Computed properties of SbAsO5 (C2/c)

This crystal was derived from SbPO5 (C2/c) by replacing P by As.

Method
The geometry is from PBE (GPAW, 800 eV cutoff) under symmetry constraints. Single-point runs followed with the hybrid HSE06@PBE (GPAW) and mBJ (VASP). Values from the machine-learned potential SevenNet-l3i5 follow a separate relaxation.

Computing times, on virtual CPUs of a shared server
Method | k-points | One run
PBE (GPAW) | 5×5×4 | 3.8 min on 6 CPUs
mBJ (VASP) | 5×5×4 | not given
HSE06@PBE (GPAW) | 3×3×2 | 2.6 min on 4 CPUs
SevenNet-l3i5 | n/a | 1.3 s on 1 CPU
One run is the wall time to compute the 14-atom cell from scratch, at fixed geometry with those k-points, plus any analysis of its bands, orbitals and charges, which differs between methods.

Structure
data_SbAsO5
_symmetry_space_group_name_H-M 'C2/c'
_symmetry_Int_Tables_number 15
_cell_length_a 6.852
_cell_length_b 8.714
_cell_length_c 7.218
_cell_angle_alpha 90
_cell_angle_beta 114.72
_cell_angle_gamma 90
loop_
_atom_site_label
_atom_site_fract_x
_atom_site_fract_y
_atom_site_fract_z
O1 0.3084 0.0663 0.0716
O2 0 0.0831 0.25
O3 0.1143 0.2078 0.6236
As1 0 0.6808 0.25
Sb1 0 0 0

Sb has 6 O at 1.94 to 2.04 Å; As has 4 O at 1.72 to 1.73 Å.

Stability
At 0 K, SevenNet-l3i5 finds no imaginary vibration in a supercell of 56 atoms.

Properties
Property | Method and value
Band gap (eV) | PBE gives 1.93, HSE06@PBE gives 3.50, mBJ gives 3.46
Formation energy (eV/atom) | PBE gives −1.187, SevenNet-l3i5 gives −1.221
Volume per atom (Å³) | PBE gives 13.98, SevenNet-l3i5 gives 14.01
Bulk modulus (GPa) | SevenNet-l3i5 gives 75
Harmonic-mean electron mass (m_e) | PBE gives 0.447

In PBE the gap is direct; the valence edge is mainly O p; the conduction edge is mainly O p and Sb s.